Relaxed structures: GaAlSb2

In GaAlSb2, one Ga atom in 7 was replaced by Ge or Cd. All runs used one cell of 28 atoms, in which the atoms and the lattice relaxed.

Ge substituting for Ga in GaAlSb2 (R3m), 1 in 7, relaxed in PBE (VASP):
{"group": "R3", "cell": {"a": 11.682, "c": 21.623}, "sites": [["Al", "3a", 0, 0, 0.4284], ["Al", "9b", 0.0477, 0.8099, 0.0957], ["Al", "9b", 0.1419, 0.4269, 0.4286], ["Ga", "9b", 0.048, 0.8113, 0.595], ["Ga", "9b", 0.142, 0.4299, 0.9283], ["Ge", "3a", 0, 0, 0.9291], ["Sb", "3a", 0, 0, 0.3035], ["Sb", "3a", 0, 0, 0.8017], ["Sb", "9b", 0.047, 0.8095, 0.4702], ["Sb", "9b", 0.0488, 0.8059, 0.9707], ["Sb", "9b", 0.143, 0.4285, 0.8034], ["Sb", "9b", 0.1434, 0.4287, 0.3038]]}

Cd substituting for Ga in GaAlSb2 (R3m), 1 in 7, relaxed in PBE (VASP):
{"group": "R3", "cell": {"a": 11.658, "c": 21.735}, "sites": [["Al", "3a", 0, 0, 0.5707], ["Al", "9b", 0.0473, 0.2381, 0.2393], ["Al", "9b", 0.141, 0.7159, 0.571], ["Cd", "3a", 0, 0, 0.0732], ["Ga", "9b", 0.0481, 0.2368, 0.7392], ["Ga", "9b", 0.1415, 0.7116, 0.0706], ["Sb", "3a", 0, 0, 0.2016], ["Sb", "3a", 0, 0, 0.696], ["Sb", "9b", 0.0455, 0.2394, 0.3635], ["Sb", "9b", 0.0486, 0.238, 0.8634], ["Sb", "9b", 0.1368, 0.7165, 0.6944], ["Sb", "9b", 0.1444, 0.7162, 0.1947]]}
